Relaxed structures: BeCdSe2

Films of BeCdSe2 with (010) faces were cut to different thicknesses. Each has the bulk's composition, and bare surfaces. Indices refer to the conventional cell of the ordered crystal (Pmc21). The in-plane lattice was held at the bulk's, and all atoms relaxed.

BeCdSe2 (Pmc21), relaxed in HSE06:
{"group": "Pmc2_1", "cell": {"a": 3.898, "b": 7.012, "c": 6.541}, "sites": [["Be", "2b", 0.5, 0.3451, 0.5067], ["Cd", "2a", 0, 0.1742, 0.0003], ["Se", "2a", 0, 0.1929, 0.5974], ["Se", "2b", 0.5, 0.3737, 0.164]]}

BeCdSe2 (Pmc21), relaxed in r2SCAN+D3(BJ):
{"group": "Pmc2_1", "cell": {"a": 3.868, "b": 6.985, "c": 6.516}, "sites": [["Be", "2b", 0.5, 0.3443, 0.5066], ["Cd", "2a", 0, 0.1743, 0.9998], ["Se", "2a", 0, 0.1916, 0.5974], ["Se", "2b", 0.5, 0.3745, 0.1645]]}

The (010) surface of BeCdSe2 (Pmc21), 7.0 Å film, relaxed in HSE06:
8
Lattice="6.5414 0 0 0 3.8979 0 0 0 17.5347" pbc="T T F"
Se 3.878 0 6.379
Cd 6.297 0 7.059
Be 3.465 1.949 7.51
Se 1.198 1.949 7.956
Se 4.468 1.949 9.579
Be 0.194 1.949 10.025
Cd 3.027 0 10.475
Se 0.608 0 11.156

The (010) surface of BeCdSe2 (Pmc21), 7.0 Å film, relaxed in PBEsol:
8
Lattice="6.5015 0 0 0 3.8664 0 0 0 17.5347" pbc="T T F"
Se 3.851 0 6.367
Cd 6.236 0 7.113
Be 3.457 1.933 7.509
Se 1.203 1.933 7.969
Se 4.454 1.933 9.566
Be 0.207 1.933 10.026
Cd 2.985 0 10.421
Se 0.6 0 11.167

The (010) surface of BeCdSe2 (Pmc21), 7.0 Å film, relaxed in r2SCAN:
8
Lattice="6.5491 0 0 0 3.8978 0 0 0 17.5347" pbc="T T F"
Se 3.886 0 6.362
Cd 6.296 0 7.077
Be 3.469 1.949 7.495
Se 1.204 1.949 7.961
Se 4.478 1.949 9.573
Be 0.195 1.949 10.04
Cd 3.022 0 10.458
Se 0.612 0 11.173

The (010) surface of BeCdSe2 (Pmc21), 7.0 Å film, relaxed in r2SCAN+D3(BJ):
8
Lattice="6.5163 0 0 0 3.8683 0 0 0 17.5347" pbc="T T F"
Se 3.862 0 6.345
Cd 6.262 0 7.079
Be 3.452 1.934 7.486
Se 1.205 1.934 7.977
Se 4.463 1.934 9.558
Be 0.194 1.934 10.048
Cd 3.004 0 10.455
Se 0.604 0 11.19

The (010) surface of BeCdSe2 (Pmc21), 13.9 Å film, relaxed in HSE06:
16
Lattice="6.5414 0 0 0 3.8979 0 0 0 24.4904" pbc="T T F"
Se 3.803 0 6.376
Cd 6.231 0 6.988
Be 3.403 1.949 7.518
Se 1.134 1.949 7.881
Se 4.409 1.949 9.569
Be 0.108 1.949 9.87
Se 0.701 0 10.933
Cd 3.346 0 10.972
Cd 0.075 0 13.518
Se 3.972 0 13.557
Be 3.378 1.949 14.62
Se 1.138 1.949 14.921
Se 4.404 1.949 16.609
Be 0.133 1.949 16.972
Cd 2.961 0 17.502
Se 0.532 0 18.114

The (010) surface of BeCdSe2 (Pmc21), 13.9 Å film, relaxed in PBEsol:
16
Lattice="6.5015 0 0 0 3.8664 0 0 0 24.4904" pbc="T T F"
Se 3.769 0 6.395
Cd 6.166 0 7.073
Be 3.389 1.933 7.544
Se 1.136 1.933 7.918
Se 4.388 1.933 9.585
Be 0.116 1.933 9.899
Se 0.704 0 10.954
Cd 3.326 0 10.978
Cd 0.076 0 13.512
Se 3.954 0 13.536
Be 3.367 1.933 14.591
Se 1.137 1.933 14.906
Se 4.386 1.933 16.572
Be 0.138 1.933 16.946
Cd 2.915 0 17.418
Se 0.519 0 18.095

The (010) surface of BeCdSe2 (Pmc21), 13.9 Å film, relaxed in r2SCAN:
16
Lattice="6.5491 0 0 0 3.8978 0 0 0 24.4904" pbc="T T F"
Se 3.806 0 6.358
Cd 6.227 0 7
Be 3.404 1.949 7.504
Se 1.136 1.949 7.88
Se 4.418 1.949 9.562
Be 0.111 1.949 9.875
Se 0.707 0 10.942
Cd 3.352 0 10.966
Cd 0.077 0 13.524
Se 3.981 0 13.548
Be 3.386 1.949 14.615
Se 1.143 1.949 14.928
Se 4.411 1.949 16.61
Be 0.13 1.949 16.987
Cd 2.953 0 17.49
Se 0.532 0 18.132

The (010) surface of BeCdSe2 (Pmc21), 13.9 Å film, relaxed in r2SCAN+D3(BJ):
16
Lattice="6.5163 0 0 0 3.8683 0 0 0 24.4904" pbc="T T F"
Se 3.783 0 6.359
Cd 6.194 0 7.018
Be 3.388 1.934 7.511
Se 1.138 1.934 7.908
Se 4.399 1.934 9.562
Be 0.111 1.934 9.891
Se 0.7 0 10.956
Cd 3.332 0 10.967
Cd 0.074 0 13.524
Se 3.958 0 13.534
Be 3.369 1.934 14.599
Se 1.141 1.934 14.929
Se 4.396 1.934 16.583
Be 0.13 1.934 16.979
Cd 2.936 0 17.472
Se 0.524 0 18.131

The (010) surface of BeCdSe2 (Pmc21), 20.9 Å film, relaxed in HSE06:
24
Lattice="6.5414 0 0 0 3.8979 0 0 0 31.446" pbc="T T F"
Se 3.779 0 6.353
Cd 6.209 0 6.954
Be 3.381 1.949 7.495
Se 1.11 1.949 7.846
Se 4.385 1.949 9.548
Be 0.085 1.949 9.834
Se 0.684 0 10.891
Cd 3.331 0 10.962
Cd 0.04 0 13.463
Se 3.946 0 13.55
Be 3.36 1.949 14.623
Se 1.12 1.949 14.851
Se 4.391 1.949 16.595
Be 0.089 1.949 16.823
Se 0.675 0 17.896
Cd 3.31 0 17.983
Cd 0.061 0 20.484
Se 3.955 0 20.555
Be 3.356 1.949 21.612
Se 1.114 1.949 21.898
Se 4.381 1.949 23.6
Be 0.11 1.949 23.951
Cd 2.939 0 24.492
Se 0.508 0 25.093

The (010) surface of BeCdSe2 (Pmc21), 20.9 Å film, relaxed in PBEsol:
24
Lattice="6.5015 0 0 0 3.8664 0 0 0 31.446" pbc="T T F"
Se 3.744 0 6.401
Cd 6.143 0 7.067
Be 3.365 1.933 7.55
Se 1.111 1.933 7.911
Se 4.362 1.933 9.592
Be 0.092 1.933 9.891
Se 0.686 0 10.939
Cd 3.31 0 10.997
Cd 0.038 0 13.484
Se 3.927 0 13.56
Be 3.344 1.933 14.622
Se 1.118 1.933 14.86
Se 4.369 1.933 16.586
Be 0.093 1.933 16.824
Se 0.676 0 17.886
Cd 3.289 0 17.962
Cd 0.06 0 20.449
Se 3.937 0 20.507
Be 3.342 1.933 21.555
Se 1.111 1.933 21.854
Se 4.361 1.933 23.535
Be 0.114 1.933 23.896
Cd 2.892 0 24.379
Se 0.493 0 25.045

The (010) surface of BeCdSe2 (Pmc21), 20.9 Å film, relaxed in r2SCAN:
24
Lattice="6.5491 0 0 0 3.8978 0 0 0 31.446" pbc="T T F"
Se 3.782 0 6.331
Cd 6.205 0 6.962
Be 3.381 1.949 7.477
Se 1.112 1.949 7.841
Se 4.393 1.949 9.538
Be 0.088 1.949 9.834
Se 0.69 0 10.896
Cd 3.337 0 10.954
Cd 0.04 0 13.463
Se 3.954 0 13.54
Be 3.365 1.949 14.619
Se 1.123 1.949 14.852
Se 4.397 1.949 16.594
Be 0.09 1.949 16.827
Se 0.679 0 17.906
Cd 3.314 0 17.983
Cd 0.063 0 20.492
Se 3.964 0 20.55
Be 3.362 1.949 21.612
Se 1.118 1.949 21.908
Se 4.386 1.949 23.605
Be 0.107 1.949 23.969
Cd 2.93 0 24.484
Se 0.507 0 25.115

The (010) surface of BeCdSe2 (Pmc21), 20.9 Å film, relaxed in r2SCAN+D3(BJ):
24
Lattice="6.5163 0 0 0 3.8683 0 0 0 31.446" pbc="T T F"
Se 3.758 0 6.349
Cd 6.172 0 6.996
Be 3.365 1.934 7.502
Se 1.113 1.934 7.885
Se 4.374 1.934 9.554
Be 0.088 1.934 9.866
Se 0.683 0 10.925
Cd 3.318 0 10.972
Cd 0.037 0 13.478
Se 3.931 0 13.544
Be 3.349 1.934 14.618
Se 1.122 1.934 14.864
Se 4.38 1.934 16.582
Be 0.091 1.934 16.828
Se 0.673 0 17.902
Cd 3.295 0 17.968
Cd 0.06 0 20.475
Se 3.942 0 20.521
Be 3.346 1.934 21.58
Se 1.116 1.934 21.892
Se 4.372 1.934 23.562
Be 0.107 1.934 23.944
Cd 2.914 0 24.45
Se 0.5 0 25.097
